Relaxed structures: Cu2InGaO4

In Cu2InGaO4, one In atom in 4 was replaced by Ge or Hg. All runs used one cell of 32 atoms, in which the atoms and the lattice relaxed.

Ge substituting for In in Cu2InGaO4 (P-3m1), 1 in 4, relaxed in PBEsol (Quantum ESPRESSO):
{"group": "P-3m1", "cell": {"a": 6.208, "c": 11.518}, "sites": [["Cu", "2d", "1/3", "2/3", 0.2415], ["Cu", "6i", 0.1524, 0.3047, 0.7559], ["Ga", "1a", 0, 0, 0], ["Ga", "3e", 0, 0.5, 0], ["Ge", "1b", 0, 0, 0.5], ["In", "3f", 0, 0.5, 0.5], ["O", "2d", "1/3", "2/3", 0.0825], ["O", "2d", "1/3", "2/3", 0.4011], ["O", "6i", 0.1501, 0.3002, 0.5942], ["O", "6i", 0.1661, 0.3323, 0.9152]]}

Hg substituting for In in Cu2InGaO4 (P-3m1), 1 in 4, spin-polarized, relaxed in PBEsol (Quantum ESPRESSO):
{"group": "P-3m1", "cell": {"a": 6.271, "c": 11.589}, "sites": [["Cu", "2d", "1/3", "2/3", 0.242], ["Cu", "6i", 0.1814, 0.3629, 0.7601], ["Ga", "1a", 0, 0, 0], ["Ga", "3e", 0, 0.5, 0], ["Hg", "1b", 0, 0, 0.5], ["In", "3f", 0, 0.5, 0.5], ["O", "2d", "1/3", "2/3", 0.0835], ["O", "2d", "1/3", "2/3", 0.3993], ["O", "6i", 0.1673, 0.3346, 0.9182], ["O", "6i", 0.1774, 0.3548, 0.6047]]}
